Relaxed structures: TaB2

A uniaxial stress strained TaB2 along [0001]. Positive strain is tensile. The atoms and the rest of the lattice relaxed, so that the only stress is the imposed one.

TaB2 (P6/mmm), -0.5% uniaxial strain along [0001], relaxed in r2SCAN (VASP):
{"group": "P6/mmm", "cell": {"a": 3.098, "c": 3.291}, "sites": [["B", "2d", "1/3", "2/3", 0.5], ["Ta", "1a", 0, 0, 0]]}

TaB2 (P6/mmm), -0.5% uniaxial strain along [0001], relaxed in PBEsol (VASP):
{"group": "P6/mmm", "cell": {"a": 3.094, "c": 3.268}, "sites": [["B", "2d", "1/3", "2/3", 0.5], ["Ta", "1a", 0, 0, 0]]}

TaB2 (P6/mmm), -1% uniaxial strain along [0001], relaxed in r2SCAN (VASP):
{"group": "P6/mmm", "cell": {"a": 3.103, "c": 3.275}, "sites": [["B", "2d", "1/3", "2/3", 0.5], ["Ta", "1a", 0, 0, 0]]}

TaB2 (P6/mmm), -1% uniaxial strain along [0001], relaxed in PBEsol (VASP):
{"group": "P6/mmm", "cell": {"a": 3.098, "c": 3.252}, "sites": [["B", "2d", "1/3", "2/3", 0.5], ["Ta", "1a", 0, 0, 0]]}

TaB2 (P6/mmm), -1.5% uniaxial strain along [0001], relaxed in r2SCAN (VASP):
{"group": "P6/mmm", "cell": {"a": 3.107, "c": 3.258}, "sites": [["B", "2d", "1/3", "2/3", 0.5], ["Ta", "1a", 0, 0, 0]]}

TaB2 (P6/mmm), -1.5% uniaxial strain along [0001], relaxed in PBEsol (VASP):
{"group": "P6/mmm", "cell": {"a": 3.102, "c": 3.235}, "sites": [["B", "2d", "1/3", "2/3", 0.5], ["Ta", "1a", 0, 0, 0]]}

TaB2 (P6/mmm), -1.5% uniaxial strain along [0001], other dimensions held, relaxed in r2SCAN (VASP):
{"group": "P6/mmm", "cell": {"a": 3.094, "c": 3.258}, "sites": [["B", "2d", "1/3", "2/3", 0.5], ["Ta", "1a", 0, 0, 0]]}

TaB2 (P6/mmm), -1.5% uniaxial strain along [0001], other dimensions held, relaxed in PBEsol (VASP):
{"group": "P6/mmm", "cell": {"a": 3.089, "c": 3.235}, "sites": [["B", "2d", "1/3", "2/3", 0.5], ["Ta", "1a", 0, 0, 0]]}
